Relaxed structures: Pd4Cu

In Pd4Cu, a fraction x of the Cu atoms was replaced by Au. Every composition used one cell of 10 atoms with 2 of these sites, and the atoms and the lattice relaxed.

Pd4Cu (Fmmm), relaxed in r2SCAN (our DFT code):
{"group": "Fmmm", "cell": {"a": 3.866, "b": 3.868, "c": 19.075}, "sites": [["Cu", "4a", 0, 0, 0], ["Pd", "8i", 0, 0, 0.1974], ["Pd", "8i", 0, 0, 0.4078]]}

Pd8CuAu (Cmmm), relaxed in PBEsol (our DFT code):
{"group": "Cmmm", "cell": {"a": 3.853, "b": 19.591, "c": 3.844}, "sites": [["Au", "2a", 0, 0, 0], ["Cu", "2c", 0, 0.5, 0.5], ["Pd", "4i", 0, 0.1995, 0], ["Pd", "4i", 0, 0.4007, 0], ["Pd", "4j", 0, 0.0993, 0.5], ["Pd", "4j", 0, 0.3001, 0.5]]}

Pd8CuAu (Cmmm), relaxed in BEEF-vdW (VASP):
{"group": "Cmmm", "cell": {"a": 3.946, "b": 20.214, "c": 3.945}, "sites": [["Au", "2a", 0, 0, 0], ["Cu", "2c", 0, 0.5, 0.5], ["Pd", "4i", 0, 0.1996, 0], ["Pd", "4i", 0, 0.4008, 0], ["Pd", "4j", 0, 0.0992, 0.5], ["Pd", "4j", 0, 0.3001, 0.5]]}

Pd8CuAu (Cmmm), relaxed in HSE06 (our DFT code):
{"group": "Cmmm", "cell": {"a": 3.817, "b": 20.394, "c": 3.841}, "sites": [["Au", "2a", 0, 0, 0], ["Cu", "2c", 0, 0.5, 0.5], ["Pd", "4i", 0, 0.1994, 0], ["Pd", "4i", 0, 0.4012, 0], ["Pd", "4j", 0, 0.0987, 0.5], ["Pd", "4j", 0, 0.3006, 0.5]]}

Pd4Au (Fmmm), relaxed in r2SCAN (our DFT code):
{"group": "Fmmm", "cell": {"a": 3.941, "b": 3.944, "c": 19.857}, "sites": [["Au", "4a", 0, 0, 0], ["Pd", "8i", 0, 0, 0.2013], ["Pd", "8i", 0, 0, 0.3963]]}

Pd4Au (Fmmm), relaxed in PBEsol (our DFT code):
{"group": "Fmmm", "cell": {"a": 3.912, "b": 3.915, "c": 19.633}, "sites": [["Au", "4a", 0, 0, 0], ["Pd", "8i", 0, 0, 0.2013], ["Pd", "8i", 0, 0, 0.3964]]}

Pd4Au (started in Fmmm), relaxed in BEEF-vdW (VASP):
{"group": "I4/mmm", "cell": {"a": 2.842, "c": 20.198}, "sites": [["Au", "2a", 0, 0, 0], ["Pd", "4e", 0, 0, 0.2013], ["Pd", "4e", 0, 0, 0.3963]]}
